Relaxed structures: Ga2GeS

In Ga2GeS, a fraction x of the S atoms was replaced by Se. Every composition used one cell of 8 atoms with 2 of these sites, and the atoms and the lattice relaxed.

Ga2GeS (I-42d), relaxed in AM05 (VASP):
{"group": "I-42d", "cell": {"a": 5.581, "c": 11.316}, "sites": [["Ga", "8d", 0.2452, 0.75, 0.125], ["Ge", "4a", 0, 0, 0], ["S", "4b", 0, 0, 0.5]]}

Ga2GeS (I-42d), relaxed in r2SCAN (GPAW):
{"group": "I-42d", "cell": {"a": 5.592, "c": 11.355}, "sites": [["Ga", "8d", 0.2433, 0.75, 0.125], ["Ge", "4a", 0, 0, 0], ["S", "4b", 0, 0, 0.5]]}

Ga2GeS (I-42d), relaxed in mBEEF (VASP):
{"group": "I-42d", "cell": {"a": 5.592, "c": 11.385}, "sites": [["Ga", "8d", 0.2427, 0.75, 0.125], ["Ge", "4a", 0, 0, 0], ["S", "4b", 0, 0, 0.5]]}

Ga2GeS (I-42d), relaxed in SOGGA11-X (VASP):
{"group": "I-42d", "cell": {"a": 5.615, "c": 11.423}, "sites": [["Ga", "8d", 0.243, 0.75, 0.125], ["Ge", "4a", 0, 0, 0], ["S", "4b", 0, 0, 0.5]]}

Ga2GeS (I-42d), relaxed in optB88-vdW (SIESTA):
{"group": "I-42d", "cell": {"a": 5.711, "c": 11.609}, "sites": [["Ga", "8d", 0.2427, 0.75, 0.125], ["Ge", "4a", 0, 0, 0], ["S", "4b", 0, 0, 0.5]]}

Ga4Ge2SeS (I-4), relaxed in AM05 (VASP):
{"group": "I-4", "cell": {"a": 5.656, "c": 11.447}, "sites": [["Ga", "8g", 0.2374, 0.7421, 0.1221], ["Ge", "2a", 0, 0, 0], ["Ge", "2c", 0, 0.5, 0.25], ["S", "2b", 0, 0, 0.5], ["Se", "2d", 0, 0.5, 0.75]]}

Ga4Ge2SeS (I-4), relaxed in r2SCAN (GPAW):
{"group": "I-4", "cell": {"a": 5.663, "c": 11.471}, "sites": [["Ga", "8g", 0.236, 0.7426, 0.1223], ["Ge", "2a", 0, 0, 0], ["Ge", "2c", 0, 0.5, 0.25], ["S", "2b", 0, 0, 0.5], ["Se", "2d", 0, 0.5, 0.75]]}

Ga4Ge2SeS (I-4), relaxed in SOGGA11-X (VASP):
{"group": "I-4", "cell": {"a": 5.688, "c": 11.543}, "sites": [["Ga", "8g", 0.2358, 0.7428, 0.1224], ["Ge", "2a", 0, 0, 0], ["Ge", "2c", 0, 0.5, 0.25], ["S", "2b", 0, 0, 0.5], ["Se", "2d", 0, 0.5, 0.75]]}

Ga4Ge2SeS (I-4), relaxed in HSE06 (VASP):
{"group": "I-4", "cell": {"a": 5.675, "c": 11.508}, "sites": [["Ga", "8g", 0.2371, 0.7423, 0.1222], ["Ge", "2a", 0, 0, 0], ["Ge", "2c", 0, 0.5, 0.25], ["S", "2b", 0, 0, 0.5], ["Se", "2d", 0, 0.5, 0.75]]}

Ga4Ge2SeS (I-4), relaxed in optB88-vdW (SIESTA):
{"group": "I-4", "cell": {"a": 5.786, "c": 11.748}, "sites": [["Ga", "8g", 0.2348, 0.7424, 0.1223], ["Ge", "2a", 0, 0, 0], ["Ge", "2c", 0, 0.5, 0.25], ["S", "2b", 0, 0, 0.5], ["Se", "2d", 0, 0.5, 0.75]]}

Ga2GeSe (I-42d), relaxed in AM05 (VASP):
{"group": "I-42d", "cell": {"a": 5.731, "c": 11.582}, "sites": [["Ga", "8d", 0.2293, 0.75, 0.125], ["Ge", "4a", 0, 0, 0], ["Se", "4b", 0, 0, 0.5]]}

Ga2GeSe (I-42d), relaxed in mBEEF (VASP):
{"group": "I-42d", "cell": {"a": 5.728, "c": 11.635}, "sites": [["Ga", "8d", 0.2303, 0.75, 0.125], ["Ge", "4a", 0, 0, 0], ["Se", "4b", 0, 0, 0.5]]}
